Relaxed structures: SnWS3Se

In SnWS3Se, every Sn atom was replaced by Ge, Pd or Pb. Each began in the structure of SnWS3Se, and the atoms and the lattice relaxed within its symmetry.

PbWS3Se (P3m1), held on the lattice of SnWS3Se, relaxed in rev-vdW-DF2 (VASP):
{"group": "P3m1", "cell": {"a": 3.516, "c": 11.936}, "sites": [["Pb", "1b", "1/3", "2/3", 0.6357], ["S", "1a", 0, 0, 0.0044], ["S", "1b", "1/3", "2/3", 0.241], ["S", "1c", "2/3", "1/3", 0.7764], ["Se", "1a", 0, 0, 0.4696], ["W", "1c", "2/3", "1/3", 0.1229]]}
